Rh6GeSi (P4/mmm)

This crystal was modelled from Ru6GeSi (P4/mmm; itself made from Fe3Ge by substitution) by replacing Ru by Rh.

Method
PBE: plane-wave DFT (Quantum ESPRESSO), gave the structure
PET-OMat-S: machine-learned potential, relaxed for itself
r2SCAN+rVV10: meta-GGA DFT (VASP), at the PBE geometry

Computing times, on virtual CPUs of a shared server
Method | k-points | One run
PBE (Quantum ESPRESSO) | 9×9×5 | 80 s on 6 CPUs
r2SCAN+rVV10 (VASP) | 9×9×5 | not given
PET-OMat-S | n/a | under 1 s on 1 CPU
One run is the wall time to compute the 8-atom cell from scratch, at fixed geometry with those k-points, plus any analysis of its bands, orbitals and charges, which differs between methods.

A machine-learned potential finds that this structure, once disturbed, distorts and gains at least 113 meV per atom. The density of states is a broadened average over interpolated bands, and can be 20% or more from the value at the Fermi level itself.

Structure
The crystal is tetragonal (P4/mmm). Its primitive cell in POSCAR format:
Rh6GeSi
1.0
3.8187 0 0
0 3.8187 0
0 0 7.6387
Si Ge Rh
1 1 6
Direct
0 0 0.5
0 0 0
0.5 0.5 0
0.5 0 0.2568
0 0.5 0.2568
0.5 0.5 0.5
0.5 0 0.7432
0 0.5 0.7432

Stability
At 0 K, PET-OMat-S finds it unstable, with imaginary vibration in a supercell of 32 atoms (down to 76i cm⁻¹).

Properties
Property | Method and value
Formation energy (eV/atom) | PBE gives −0.273, PET-OMat-S gives −0.286
Volume per atom (Å³) | PBE gives 13.92, PET-OMat-S gives 13.90
Bulk modulus (GPa) | PET-OMat-S gives 223
Density of states at E_F (states/eV per atom) | PBE gives 1.16, r2SCAN+rVV10 gives 1.05

It has no band gap in PBE, and the states at the Fermi level are mainly Rh d.